Ti3GaAl2 (P2/m)

The starting structure is that of TiAl (P4/mmm), with 1/3 of the Al replaced by Ga in one ordered arrangement.

VASP relaxed the cell in PBE, with PBE PAW potentials (Al, Ti_sv, Ga_d), a 450 eV cutoff, Gaussian smearing of 0.1 eV. A copy was also relaxed with the machine-learned potential MACE-MPA-0.

Computing times, on virtual CPUs of a shared server
Method | k-points | One run
PBE (VASP) | 7×12×5 | 3.1 min on 1 CPU
MACE-MPA-0 | n/a | under 1 s on 1 CPU
One run is the wall time to compute the 6-atom cell from scratch, at fixed geometry with those k-points, plus any analysis of its bands, orbitals and charges, which differs between methods.

The density of states is a broadened average over interpolated bands, and can be 20% or more from the value at the Fermi level itself.

Property | PBE | MACE-MPA-0
Formation energy (eV/atom) | −0.429 | −0.439
Volume per atom (Å³) | 16.04 | 15.97
Bulk modulus (GPa) | n/a | 124
Density of states at E_F (states/eV per atom) | 0.86 | n/a

It has no band gap in PBE, and the states at the Fermi level are mainly Ti d.

At 0 K, MACE-MPA-0 finds no imaginary vibration in a supercell of 24 atoms.

The crystal is monoclinic (P2/m). Its primitive cell in POSCAR format:
Ti3GaAl2
1.0
4.9199 0 0.0263
0 2.8235 0
-0.1111 0 6.928
Al Ti Ga
2 3 1
Direct
0.6649 0 0.6646
0.3351 0 0.3354
0.5 0.5 0
0.1654 0.5 0.6684
0.8346 0.5 0.3316
0 0 0